Relaxed structures: YSb4Te7

One point defect at a time was put into YSb4Te7: Te vacancy (site 1 of 4); Sb interstitial; H interstitial. The perfect cell has 36 atoms. Its lattice was held, and the atoms relaxed.

A neutral Te vacancy (site 1 of 4) in YSb4Te7 (P-3m1), 36-atom cell, relaxed in r2SCAN+D3(BJ):
35
Lattice="0 7.5411 0 -6.5308 -3.7705 0 0 0 23.9428" pbc="T T T"
Y -4.407 0.03 0.014
Y -0.052 0.03 0.01
Y -2.229 3.802 0.014
Te -4.406 -2.486 1.757
Te -2.225 1.285 1.751
Te -0.05 5.06 1.756
Sb -2.208 -1.202 4.323
Sb -0.061 2.518 4.322
Sb -4.437 2.564 4.318
Te -4.393 0.052 5.912
Te -2.24 3.783 5.912
Te -0.1 0.062 6.076
Te -2.177 1.261 8.288
Te -4.427 -2.491 8.383
Te -0.054 5.089 8.378
Sb -2.167 -1.238 10.203
Sb -0.007 2.499 10.212
Sb -4.525 2.614 10.19
Te -4.405 0.023 11.927
Sb -0.046 0.029 11.936
Te -2.221 3.805 11.925
Sb -4.478 -2.486 14.093
Sb -0.094 5.113 14.096
Te -0.091 2.549 15.547
Te -2.259 -1.214 15.559
Te -4.435 2.556 15.566
Te -4.428 0.035 18.203
Te -0.067 0.037 18.181
Te -2.245 3.814 18.201
Sb -4.426 -2.479 19.817
Sb -2.242 1.294 19.825
Sb -0.068 5.071 19.819
Te -2.234 -1.227 22.119
Te -4.407 2.544 22.12
Te -0.055 2.547 22.118

A neutral Te vacancy (site 1 of 4) in YSb4Te7 (P-3m1), 36-atom cell, relaxed in rVV10:
35
Lattice="0 7.7187 0 -6.6846 -3.8594 0 0 0 23.9359" pbc="T T T"
Y -4.509 0.031 0.019
Y -0.049 0.03 0.016
Y -2.28 3.893 0.019
Te -4.507 -2.543 1.786
Te -2.275 1.316 1.785
Te -0.049 5.178 1.785
Sb -2.273 -1.245 4.264
Sb -4.524 2.614 4.263
Sb -0.056 2.594 4.264
Te -4.493 0.049 5.893
Te -2.287 3.87 5.893
Te -0.089 0.053 5.975
Te -2.228 1.288 8.32
Te -4.525 -2.554 8.387
Te -0.05 5.2 8.385
Sb -2.241 -1.283 10.214
Sb -0.008 2.578 10.22
Sb -4.635 2.674 10.216
Te -4.5 0.027 11.996
Sb -0.054 0.032 12.008
Te -2.273 3.885 11.995
Sb -4.595 -2.549 14.117
Sb -0.096 5.245 14.12
Te -2.299 -1.172 15.6
Te -4.485 2.586 15.611
Te -0.139 2.574 15.598
Te -4.563 0.027 18.107
Te -0.06 0.032 18.078
Te -2.308 3.934 18.107
Sb -4.541 -2.534 19.748
Sb -2.303 1.327 19.722
Sb -0.078 5.196 19.748
Te -2.282 -1.25 22.167
Te -4.505 2.602 22.168
Te -0.057 2.604 22.167

A neutral Sb interstitial in YSb4Te7 (P-3m1), 36-atom cell, relaxed in r2SCAN+D3(BJ):
37
Lattice="0 7.5411 0 -6.5308 -3.7705 0 0 0 23.9428" pbc="T T T"
Te -0.046 5.026 1.248
Te -4.365 -2.476 1.332
Te -2.24 1.205 1.332
Sb -6.514 -1.273 3.658
Sb -4.356 2.464 3.658
Sb -1.442 5.831 4.395
Te -5.923 -3.406 5.332
Te -2.213 3.019 5.332
Sb -5.523 0.647 5.523
Te -3.061 -0.775 6.334
Te -0.164 5.094 8.745
Te -4.502 -2.537 8.773
Te -2.255 1.355 8.773
Sb -2.321 -1.202 10.379
Sb -4.515 2.578 10.396
Sb -0.161 2.579 10.396
Te -4.466 0.036 12.309
Te -0.136 0.048 12.271
Te -2.311 3.822 12.271
Sb -4.474 -2.453 14.096
Sb -2.314 1.288 14.096
Sb -0.106 5.06 14.109
Te -2.289 -1.221 15.747
Te -4.472 2.553 15.751
Te -0.117 2.554 15.751
Te -4.427 0.014 18.155
Te -0.072 0.017 18.157
Te -2.252 3.782 18.157
Sb -4.417 -2.499 19.734
Sb -2.245 1.262 19.734
Sb -0.073 5.041 19.726
Te -2.222 -1.259 21.794
Te -4.421 2.531 21.789
Te -0.073 2.52 21.789
Y -4.397 -0.003 23.593
Y -0.035 0.027 23.633
Y -2.242 3.745 23.633

A neutral Sb interstitial in YSb4Te7 (P-3m1), 36-atom cell, relaxed in rVV10:
37
Lattice="0 7.7187 0 -6.6846 -3.8594 0 0 0 23.9359" pbc="T T T"
Te -0.054 5.148 1.265
Te -4.466 -2.513 1.364
Te -2.31 1.221 1.364
Sb -4.48 2.554 3.648
Sb -0.021 2.559 3.648
Sb -1.53 6 4.336
Te -6.127 -3.486 5.36
Te -2.298 3.146 5.36
Sb -5.696 0.686 5.516
Te -3.198 -0.756 6.31
Te -4.572 -2.622 8.692
Te -2.269 1.368 8.692
Te -0.155 5.206 8.685
Sb -2.356 -1.242 10.345
Sb -4.595 2.616 10.337
Sb -0.132 2.628 10.337
Te -4.548 0.024 12.294
Te -0.111 0.035 12.25
Te -2.34 3.894 12.25
Sb -4.558 -2.522 14.107
Sb -2.348 1.305 14.107
Sb -0.09 5.169 14.122
Te -2.322 -1.261 15.775
Te -4.558 2.601 15.777
Te -0.1 2.603 15.777
Te -4.531 0.014 18.139
Te -0.071 0.017 18.141
Te -2.304 3.869 18.141
Sb -4.521 -2.556 19.726
Sb -2.3 1.29 19.726
Sb -0.079 5.162 19.718
Te -2.27 -1.291 21.846
Te -4.529 2.598 21.842
Te -0.083 2.579 21.842
Y -4.505 -0.001 23.604
Y -0.038 0.039 23.662
Y -2.306 3.829 23.662

A neutral H interstitial in YSb4Te7 (P-3m1), 36-atom cell, relaxed in r2SCAN+D3(BJ):
{"group": "P31m", "cell": {"a": 7.541, "c": 23.943}, "sites": [["H", "1a", 0, 0, 0.2715], ["Sb", "1a", 0, 0, 0.1999], ["Sb", "1a", 0, 0, 0.4263], ["Sb", "2b", "1/3", "2/3", 0.16], ["Sb", "2b", "1/3", "2/3", 0.4243], ["Sb", "3c", 0, 0.3331, 0.5836], ["Sb", "3c", 0, 0.3345, 0.8287], ["Te", "1a", 0, 0, 0.653], ["Te", "1a", 0, 0, 0.9216], ["Te", "2b", "1/3", "2/3", 0.6531], ["Te", "2b", "1/3", "2/3", 0.9214], ["Te", "3c", 0, 0.3257, 0.3564], ["Te", "3c", 0, 0.3313, 0.0693], ["Te", "3c", 0, 0.6121, 0.2314], ["Te", "3c", 0, 0.6636, 0.5048], ["Te", "3c", 0, 0.6656, 0.7638], ["Y", "3c", 0, 0.6654, 0.9965]]}

A neutral H interstitial in YSb4Te7 (P-3m1), 36-atom cell, relaxed in rVV10:
{"group": "P31m", "cell": {"a": 7.719, "c": 23.936}, "sites": [["H", "1a", 0, 0, 0.2717], ["Sb", "1a", 0, 0, 0.199], ["Sb", "1a", 0, 0, 0.424], ["Sb", "2b", "1/3", "2/3", 0.1628], ["Sb", "2b", "1/3", "2/3", 0.4213], ["Sb", "3c", 0, 0.333, 0.5844], ["Sb", "3c", 0, 0.334, 0.8275], ["Te", "1a", 0, 0, 0.6548], ["Te", "1a", 0, 0, 0.9232], ["Te", "2b", "1/3", "2/3", 0.6549], ["Te", "2b", "1/3", "2/3", 0.923], ["Te", "3c", 0, 0.3252, 0.3528], ["Te", "3c", 0, 0.3308, 0.0699], ["Te", "3c", 0, 0.6172, 0.2345], ["Te", "3c", 0, 0.6633, 0.504], ["Te", "3c", 0, 0.6657, 0.7615], ["Y", "3c", 0, 0.6653, 0.9975]]}
